Relaxed structures: LaAs

The crystal structure of LaAs at 1 GPa was changed from rocksalt to zinc blende or P63/mmc. The composition was held, and the atoms and the lattice relaxed at 1 GPa within each structure's symmetry.

LaAs (F-43m), at 1 GPa, relaxed in PBEsol (Quantum ESPRESSO):
{"group": "F-43m", "cell": {"a": 6.678}, "sites": [["As", "4d", 0.25, 0.25, 0.75], ["La", "4a", 0, 0, 0]]}

LaAs (P63/mmc), at 1 GPa, relaxed in PBEsol (Quantum ESPRESSO):
{"group": "P6_3/mmc", "cell": {"a": 4.268, "c": 14.573}, "sites": [["As", "2a", 0, 0, 0], ["As", "2d", "1/3", "2/3", 0.75], ["La", "4f", "1/3", "2/3", 0.1221]]}
